Bi3SbO2Se4 (Cm)

This crystal was modelled from Bi2OSe2 (Cmc21) by replacing 25% of the Bi by Sb in an ordered pattern.

Method
We optimised the atoms and lattice with plane-wave r2SCAN, keeping the symmetry. We then ran the hybrid HSE06 and the hybrid r2SCAN0+SOC on the result. For comparison we relaxed it with PBEsol.

Computing times, on virtual CPUs of a shared AMD EPYC server
Method | k-points | One run
r2SCAN | 6×3×6 | 2.7 min on 1 CPU
PBEsol | 6×3×6 | 93 s on 1 CPU
r2SCAN+D3(BJ)-ATM | 6×3×6 | 84 s on 1 CPU
HSE06 | 3×2×3 | 1.9 min on 1 CPU
r2SCAN0+SOC | 3×2×3 | 7.2 min on 6 CPUs
One run is the wall time to compute the 10-atom cell from scratch, at fixed geometry with those k-points, plus any analysis of its bands, orbitals and charges, which differs between methods.

r2SCAN0 is a global hybrid on r2SCAN. r2SCAN0 typically makes a semiconductor's gap 0.7 eV too wide.

Properties
Property | Method and value
Band gap (eV) | r2SCAN gives 1.31, HSE06 gives 1.58, PBEsol gives 0.97, r2SCAN0+SOC gives 1.52
Formation energy (eV/atom) | r2SCAN gives −0.658, PBEsol gives −0.620
Volume per atom (Å³) | r2SCAN gives 25.12, PBEsol gives 23.92
Mean static permittivity | r2SCAN gives 78.5
Bulk modulus (GPa) | PBEsol gives 45
Harmonic-mean electron mass (m_e) | r2SCAN gives 0.314, PBEsol gives 0.303
Harmonic-mean hole mass (m_e) | r2SCAN gives 0.69, PBEsol gives 0.61

In r2SCAN the gap is indirect; the valence edge is mainly Se p; the conduction edge is mainly Bi p.

Stability
At 0 K, r2SCAN finds no imaginary vibration at the zone centre.

Structure
The crystal is monoclinic, Cm (No. 8), with a = 15.697 Å, b = 4.015 Å, c = 7.970 Å, β = 90.6°. Its sites are O 2a (0.8999, 0, 0.760), 2a (0.1073, 0, 0.253); Se 2a (0.7110, 0, 0.986), 2a (0.2931, 0, 0.491), 2a (0.5473, 0, 0.622), 2a (0.4508, 0, 0.126); Sb 2a (0.9377, 0, 0.521); Bi 2a (0.0559, 0, 0.001), 2a (0.6684, 0, 0.342), 2a (0.3286, 0, 0.847). Sb has 1 O at 2.00 and 4 Se at 2.76 to 3.04 Å.